Crystal record: AuHg2BSe4 (I-4)

This crystal was derived from CuHg2BSe4 (I-4) by replacing Cu by Au.

r2SCAN: meta-GGA DFT (our DFT code), gave the structure
HSE06: hybrid DFT (our DFT code), relaxed for itself
PBEsol: plane-wave DFT (our DFT code), relaxed for itself
MACE-MPA-0: machine-learned potential, relaxed for itself

Computing times, on virtual CPUs of a shared AMD EPYC server
Method | k-points | One run
r2SCAN (our DFT code) | 6×6×6 | 84 s on 1 CPU
PBEsol (our DFT code) | 6×6×6 | 48 s on 1 CPU
r2SCAN+rVV10 (VASP) | 6×6×6 | not given
TM (VASP) | 6×6×6 | not given
HSE06 (our DFT code) | 3×3×3 | 68 s on 1 CPU
SOGGA11-X (VASP) | 3×3×3 | not given
MACE-MPA-0 | n/a | under 1 s on 1 CPU
One run is the wall time to compute the 8-atom cell from scratch, at fixed geometry with those k-points, plus any analysis of its bands, orbitals and charges, which differs between methods. Semilocal runs correct the energies, forces and stresses of HSE06 (our DFT code) and SOGGA11-X (VASP) for a coarse k-mesh, and a single run's time leaves them out.

A machine-learned potential finds that this structure, once disturbed, distorts and gains at least 10 meV per atom. Spin-orbit coupling is left out of the properties listed below, though the crystal holds Hg. The HSE06 k-mesh is coarse, which can put its gap about 0.1 eV off.

Method | Band gap (eV) | Formation energy (eV/atom) | Volume per atom (Å³) | Highest TO phonon at Γ (cm⁻¹)
r2SCAN | 0.00 | −0.106 | 23.98 | 519
HSE06 | 0.16 | −0.140 | 23.82 | n/a
PBEsol | 0.00 | −0.066 | 23.40 | 526
MACE-MPA-0 | n/a | −0.075 | 25.07 | 462

It has no band gap in r2SCAN. SOGGA11-X typically makes a semiconductor's gap 1.6 eV too wide. The hybrid SOGGA11-X in the program VASP disagrees on the band gap, giving 1.72 eV.

At 0 K, r2SCAN finds it unstable, with imaginary vibration at the zone centre (down to 25i cm⁻¹).

The crystal is tetragonal (I-4). Its primitive cell in fractional coordinates:
a, b, c = 6.99, 6.99, 6.99 Å; α, β, γ = 130.7°, 130.7°, 72.28°
B 0.75 0.25 0.5
Au 0 0 0
Se 0.6613 0.1485 0.0924
Se 0.8515 0.9438 0.5128
Se 0.0562 0.5689 0.9076
Se 0.4311 0.3387 0.4872
Hg 0.5 0.5 0
Hg 0.25 0.75 0.5

Hg has 4 Se at 2.68 to 2.73 Å; B has 4 Se at 2.08 Å; Au has 4 Se at 2.59 Å.